Relaxed structures: TiSiC2

Films of TiSiC2 with (11-20) faces were cut to different thicknesses. Each has the bulk's composition, and bare surfaces. Indices refer to the conventional cell of the ordered crystal (R3m). The in-plane lattice was held at the bulk's, and all atoms relaxed.

TiSiC2 (R3m), relaxed in r2SCAN (VASP):
{"group": "R3m", "cell": {"a": 3.185, "c": 31.986}, "sites": [["C", "3a", 0, 0, 0.0005], ["C", "3a", 0, 0, 0.256], ["C", "3a", 0, 0, 0.4999], ["C", "3a", 0, 0, 0.7447], ["Si", "3a", 0, 0, 0.0602], ["Si", "3a", 0, 0, 0.3148], ["Ti", "3a", 0, 0, 0.564], ["Ti", "3a", 0, 0, 0.8099]]}

TiSiC2 (R3m), relaxed in PBEsol (VASP):
{"group": "R3m", "cell": {"a": 3.172, "c": 31.882}, "sites": [["C", "3a", 0, 0, 0.255], ["C", "3a", 0, 0, 0.5002], ["C", "3a", 0, 0, 0.7443], ["C", "3a", 0, 0, 0.9995], ["Si", "3a", 0, 0, 0.6852], ["Si", "3a", 0, 0, 0.9394], ["Ti", "3a", 0, 0, 0.19], ["Ti", "3a", 0, 0, 0.4364]]}

The (11-20) surface of TiSiC2 (R3m), 4.8 Å film, relaxed in r2SCAN (VASP):
24
Lattice="10.8197 -0.0014 0 -0.9367 5.436 0 0 0 16.1719" pbc="T T F"
Ti 5.545 3.565 6.412
Ti 2.38 5.02 6.405
C 2.34 1.351 6.477
C 10.323 2.779 6.541
C 4.339 5.123 6.492
C 7.437 4.076 6.635
Si 0.575 1.338 6.79
Si 8.535 2.649 6.8
C 10.789 0.057 8.086
Ti 5.931 0.767 8.086
C 8.002 1.369 8.086
Ti 3.019 2.375 8.086
C 5.072 2.557 8.086
Si -0.025 3.837 8.086
C 1.825 4.086 8.086
Si 7.977 5.162 8.086
Si 0.575 1.338 9.382
Si 8.535 2.649 9.372
C 7.437 4.076 9.537
C 10.323 2.779 9.631
C 2.34 1.351 9.695
C 4.339 5.123 9.68
Ti 5.545 3.565 9.76
Ti 2.38 5.02 9.767

The (11-20) surface of TiSiC2 (R3m), 4.8 Å film, relaxed in PBEsol (VASP):
24
Lattice="10.7838 0 0 -0.9329 5.4141 0 0 0 16.1719" pbc="T T F"
Ti 5.521 3.508 6.42
Ti 2.366 5.002 6.423
C 2.365 1.363 6.484
C 10.288 2.795 6.532
C 4.318 5.042 6.51
C 7.39 4.078 6.648
Si 0.592 1.362 6.798
Si 8.499 2.647 6.803
C 10.755 0.087 8.086
Ti 5.91 0.71 8.086
C 7.954 1.374 8.086
Ti 3.029 2.387 8.086
C 5.08 2.505 8.086
Si -0.038 3.84 8.086
C 1.812 4.073 8.086
Si 7.952 5.165 8.086
Si 0.592 1.362 9.374
Si 8.499 2.647 9.368
C 7.39 4.078 9.524
C 10.288 2.795 9.64
C 2.365 1.363 9.688
Ti 2.366 5.002 9.749
C 4.318 5.042 9.662
Ti 5.521 3.508 9.751

The (11-20) surface of TiSiC2 (R3m), 6.3 Å film, relaxed in r2SCAN (VASP):
32
Lattice="10.8197 -0.0014 0 -0.9367 5.436 0 0 0 17.7579" pbc="T T F"
C 2.279 1.695 6.542
Ti 5.656 2.916 6.517
C 10.222 3.025 6.671
Ti 3.619 0.2 6.791
C 4.346 4.255 6.765
Si 0.539 1.637 6.883
Si 8.474 2.801 6.948
C 7.196 4.108 6.98
C 4.876 1.487 7.969
Ti 3.063 2.863 7.968
Si -0.029 4.162 8.019
C 10.751 0.343 8.063
C 7.922 1.519 8.113
C 1.77 4.52 8.075
Si 7.994 5.371 8.101
Ti 5.326 5.292 8.157
Ti 5.795 2.574 9.601
C 7.454 4.237 9.645
Si 0.44 1.444 9.739
C 2.238 1.802 9.683
Si 8.462 2.653 9.657
C 10.283 3.061 9.695
Ti 3.532 0.145 9.79
C 4.408 4.205 9.789
Si 8.942 0.083 10.81
C 7.664 1.39 10.778
Si 0.07 4.355 10.874
C 4.815 1.537 10.993
Ti 3.15 2.918 10.966
C 10.69 0.307 11.087
Ti 6.124 0.198 11.241
C 1.811 4.413 11.216

The (11-20) surface of TiSiC2 (R3m), 6.3 Å film, relaxed in PBEsol (VASP):
32
Lattice="10.7838 0 0 -0.9329 5.4141 0 0 0 17.7579" pbc="T T F"
C 2.3 1.654 6.56
Ti 5.678 2.802 6.601
C 10.189 3.069 6.652
Ti 3.644 0.165 6.802
C 4.342 4.141 6.782
Si 0.55 1.682 6.893
Si 8.434 2.87 6.943
C 7.127 4.148 7.031
C 4.85 1.401 8.004
Ti 3.085 2.825 7.998
Si -0.04 4.185 8.032
Si 8.87 0.016 8.123
C 10.697 0.4 8.078
C 7.819 1.597 8.112
C 1.775 4.484 8.08
Ti 5.346 5.167 8.159
Ti 5.812 2.46 9.599
Si 8.403 2.723 9.635
C 7.353 4.304 9.646
Si 0.426 1.478 9.726
C 2.242 1.777 9.678
C 10.23 3.107 9.68
Ti 3.551 0.118 9.76
C 4.384 4.108 9.754
C 7.593 1.441 10.727
Si 8.9 0.163 10.815
Si 0.084 4.389 10.865
C 4.809 1.434 10.976
Ti 3.178 2.872 10.956
C 10.655 0.362 11.106
Ti 6.145 0.095 11.157
C 1.833 4.361 11.198

The (11-20) surface of TiSiC2 (R3m), 7.9 Å film, relaxed in r2SCAN (VASP):
40
Lattice="10.8197 -0.0014 0 -0.9367 5.436 0 0 0 19.3438" pbc="T T F"
C 2.289 1.716 6.542
Ti 5.614 2.91 6.517
C 10.197 3.026 6.704
C 4.344 4.281 6.666
Ti 3.594 0.205 6.756
Si 0.545 1.654 6.885
Si 8.445 2.815 7.001
C 7.153 4.114 7.03
C 10.757 0.35 8.097
C 4.83 1.463 8.054
Ti 3.074 2.861 8.071
Si -0.033 4.15 8.095
C 1.779 4.541 8.087
Ti 5.33 5.266 8.085
C 7.901 1.536 8.211
Si 7.991 5.378 8.176
Ti 3.532 0.172 9.672
Si 0.45 1.426 9.672
C 2.246 1.813 9.672
Ti 5.774 2.53 9.672
Si 8.491 2.678 9.672
C -0.484 3.114 9.672
C 4.481 4.154 9.672
C 7.557 4.346 9.672
C 7.901 1.536 11.133
C 10.757 0.35 11.247
Si -0.033 4.15 11.249
Si 7.991 5.378 11.167
C 4.83 1.463 11.29
Ti 3.074 2.861 11.272
C 1.779 4.541 11.256
Ti 5.33 5.266 11.259
Si 8.445 2.815 12.343
C 7.153 4.114 12.314
Si 0.545 1.654 12.459
Ti 3.594 0.205 12.587
C 10.197 3.026 12.64
C 4.344 4.281 12.678
C 2.289 1.716 12.802
Ti 5.614 2.91 12.827

The (11-20) surface of TiSiC2 (R3m), 7.9 Å film, relaxed in PBEsol (VASP):
40
Lattice="10.7838 0 0 -0.9329 5.4141 0 0 0 19.3438" pbc="T T F"
C 2.323 1.697 6.564
Ti 5.632 2.81 6.604
C 10.17 3.051 6.696
C 4.344 4.18 6.716
Ti 3.621 0.184 6.783
Si 0.57 1.688 6.905
Si 8.41 2.859 7.004
C 7.103 4.139 7.065
C 10.703 0.39 8.103
C 4.813 1.395 8.097
Ti 3.1 2.845 8.114
Si -0.04 4.167 8.101
C 1.785 4.515 8.093
Ti 5.338 5.159 8.128
Si 8.868 0.007 8.181
C 7.811 1.591 8.219
Ti 3.556 0.151 9.672
Si 0.427 1.452 9.672
C 2.236 1.795 9.672
Ti 5.786 2.433 9.672
Si 8.425 2.737 9.672
C -0.51 3.144 9.672
C 4.427 4.054 9.672
C 7.432 4.393 9.672
C 7.811 1.591 11.125
Si 8.868 0.007 11.163
C 10.703 0.39 11.241
C 4.813 1.395 11.247
Ti 3.1 2.845 11.229
Si -0.04 4.167 11.243
Ti 5.338 5.159 11.216
C 1.785 4.515 11.25
Si 8.41 2.859 12.34
C 7.103 4.139 12.279
Si 0.57 1.688 12.439
Ti 3.621 0.184 12.561
C 10.17 3.051 12.648
C 4.344 4.18 12.628
Ti 5.632 2.81 12.74
C 2.323 1.697 12.78
